SbSc3Se6 (P21/m)

SbSc3Se6 was derived from SbAs3Se6 (P21/m) by replacing As by Sc.

Method
Structure relaxed by r2SCAN+D3(BJ) in the program VASP. Also run on that structure: G0W0@HSE06 (VASP).

Computing times, on virtual CPUs of a shared AMD EPYC server
Method | k-points | One run
r2SCAN+D3(BJ) (VASP) | 2×6×2 | 4.8 min on 6 CPUs
HSE06+D3(BJ) (VASP) | 1×3×1 | 8.2 min on 4 CPUs
N12-SX (VASP) | 1×3×1 | 7.2 min on 4 CPUs
G0W0@HSE06 (VASP) | 1×3×1 | 33 min on 16 CPUs
evGW@r2SCAN (VASP) | 1×3×1 | 25 min on 16 CPUs
One run is the wall time to compute the 20-atom cell from scratch, at fixed geometry with those k-points, plus any analysis of its bands, orbitals and charges, which differs between methods.

The G0W0@HSE06 gap is rough, as its basis and k-mesh aren't fully converged. Spin-orbit coupling is left out of the properties listed below, though the crystal holds Sb.

Properties
Method | Band gap (eV) | Formation energy (eV/atom) | Volume per atom (Å³)
r2SCAN+D3(BJ) | 1.21 | −1.505 | 23.62
G0W0@HSE06 | 1.93 | n/a | n/a

In r2SCAN+D3(BJ) the gap is direct; the valence edge is mainly Se p; the conduction edge is mainly Sc d. evGW@r2SCAN tends to overestimate gaps. The self-consistent evGW@r2SCAN in the program VASP gives a band gap of 2.04 eV.

Stability
At 0 K, the machine-learned potential PET-OMat-S+D3(BJ) finds no imaginary vibration in a supercell of 80 atoms.

Structure
The crystal is monoclinic (P21/m). Its primitive cell in extended XYZ format, in Å:
20
Lattice="11.3008 0 -0.1072 0 3.9269 0 -3.7339 0 10.6826" pbc="T T T"
Sc 0.315 2.945 9.974
Sc 7.252 0.982 0.602
Sc 4.07 2.945 6.967
Sc 3.497 0.982 3.608
Sc 10.559 2.945 1.646
Sc -2.992 0.982 8.929
Se -2.333 2.945 10.537
Se 9.9 0.982 0.038
Se 1.677 2.945 3.112
Se 5.89 0.982 7.464
Se 2.997 2.945 9.43
Se 4.57 0.982 1.145
Se 5.101 2.945 4.452
Se 2.466 0.982 6.123
Se 7.901 2.945 2.303
Se -0.334 0.982 8.273
Se 8.701 2.945 6.55
Se -1.134 0.982 4.026
Sb 0.224 2.945 5.389
Sb 7.343 0.982 5.187